Relaxed structures: YRe2SiC

In YRe2SiC, a fraction x of the C atoms was replaced by B. Every composition used one cell of 10 atoms with 2 of these sites, and the atoms and the lattice relaxed.

YRe2SiC (Cmcm), unstable to distortion according to a learned potential, relaxed in RPBE (GPAW):
{"group": "Cmcm", "cell": {"a": 3.968, "b": 10.928, "c": 7.326}, "sites": [["C", "4a", 0, 0, 0], ["Re", "8f", 0, 0.1737, 0.5612], ["Si", "4c", 0, 0.2651, 0.25], ["Y", "4c", 0, 0.4575, 0.75]]}

YRe2SiC (Cmcm), unstable to distortion according to a learned potential, relaxed in PBE (CP2K):
{"group": "Cmcm", "cell": {"a": 3.948, "b": 10.86, "c": 7.275}, "sites": [["C", "4a", 0, 0, 0], ["Re", "8f", 0, 0.1738, 0.5613], ["Si", "4c", 0, 0.2649, 0.25], ["Y", "4c", 0, 0.4577, 0.75]]}

Y2Re4Si2BC (C2/m), relaxed in RPBE (GPAW):
{"group": "C2/m", "cell": {"a": 11.011, "b": 4.01, "c": 7.354, "beta": 90.9}, "sites": [["B", "2a", 0, 0, 0], ["C", "2c", 0, 0, 0.5], ["Re", "4i", 0.1689, 0, 0.5689], ["Re", "4i", 0.1844, 0, 0.942], ["Si", "4i", 0.2365, 0.5, 0.7338], ["Y", "4i", 0.0417, 0.5, 0.2521]]}

Y2Re4Si2BC (C2/m), relaxed in PBE (CP2K):
{"group": "C2/m", "cell": {"a": 10.944, "b": 3.993, "c": 7.299, "beta": 90.99}, "sites": [["B", "2a", 0, 0, 0], ["C", "2c", 0, 0, 0.5], ["Re", "4i", 0.1691, 0, 0.5691], ["Re", "4i", 0.1845, 0, 0.9415], ["Si", "4i", 0.2365, 0.5, 0.7338], ["Y", "4i", 0.0416, 0.5, 0.2522]]}

YRe2SiB (Cmcm), relaxed in RPBE (GPAW):
{"group": "Cmcm", "cell": {"a": 4.043, "b": 10.889, "c": 7.459}, "sites": [["B", "4a", 0, 0, 0], ["Re", "8f", 0, 0.1827, 0.5651], ["Si", "4c", 0, 0.2574, 0.25], ["Y", "4c", 0, 0.4622, 0.75]]}

YRe2SiB (Cmcm), relaxed in PBE (CP2K):
{"group": "Cmcm", "cell": {"a": 4.022, "b": 10.826, "c": 7.41}, "sites": [["B", "4a", 0, 0, 0], ["Re", "8f", 0, 0.1829, 0.5652], ["Si", "4c", 0, 0.2573, 0.25], ["Y", "4c", 0, 0.4624, 0.75]]}
